Relaxed structures: Cd2ZnS3

In Cd2ZnS3, every Zn atom was replaced by Mg or Hg. Each began in the structure of Cd2ZnS3, and the atoms and the lattice relaxed within its symmetry.

Cd2MgS3 (Imm2), relaxed in PBE (GPAW):
{"group": "Imm2", "cell": {"a": 4.138, "b": 12.39, "c": 5.831}, "sites": [["Cd", "4d", 0, 0.3347, 0.9992], ["Mg", "2a", 0, 0, 0.002], ["S", "2b", 0, 0.5, 0.7348], ["S", "4d", 0, 0.1622, 0.7574]]}
